Relaxed structures: TiCoGe

A uniaxial stress strained TiCoGe along [0001]. Positive strain is tensile. The atoms and the rest of the lattice relaxed, so that the only stress is the imposed one.

TiCoGe (P-62m), spin-polarized, relaxed in PBEsol (VASP):
{"group": "P-62m", "cell": {"a": 6.087, "c": 3.72}, "sites": [["Co", "3g", 0, 0.7585, 0.5], ["Ge", "1a", 0, 0, 0], ["Ge", "2d", "1/3", "2/3", 0.5], ["Ti", "3f", 0, 0.4322, 0]]}

TiCoGe (P-62m), -0.8% uniaxial strain along [0001], spin-polarized, relaxed in PBEsol (VASP):
{"group": "P-62m", "cell": {"a": 6.106, "c": 3.69}, "sites": [["Co", "3g", 0, 0.7579, 0.5], ["Ge", "1a", 0, 0, 0], ["Ge", "2d", "1/3", "2/3", 0.5], ["Ti", "3f", 0, 0.4304, 0]]}

TiCoGe (P-62m), +0.8% uniaxial strain along [0001], spin-polarized, relaxed in PBEsol (VASP):
{"group": "P-62m", "cell": {"a": 6.07, "c": 3.75}, "sites": [["Co", "3g", 0, 0.7591, 0.5], ["Ge", "1a", 0, 0, 0], ["Ge", "2d", "1/3", "2/3", 0.5], ["Ti", "3f", 0, 0.434, 0]]}

TiCoGe (P-62m), +1.6% uniaxial strain along [0001], spin-polarized, relaxed in PBEsol (VASP):
{"group": "P-62m", "cell": {"a": 6.054, "c": 3.78}, "sites": [["Co", "3g", 0, 0.7596, 0.5], ["Ge", "1a", 0, 0, 0], ["Ge", "2d", "1/3", "2/3", 0.5], ["Ti", "3f", 0, 0.436, 0]]}

TiCoGe (P-62m), +1.6% uniaxial strain along [0001], other dimensions held, spin-polarized, relaxed in PBEsol (VASP):
{"group": "P-62m", "cell": {"a": 6.087, "c": 3.78}, "sites": [["Co", "3g", 0, 0.7593, 0.5], ["Ge", "1a", 0, 0, 0], ["Ge", "2d", "1/3", "2/3", 0.5], ["Ti", "3f", 0, 0.4351, 0]]}
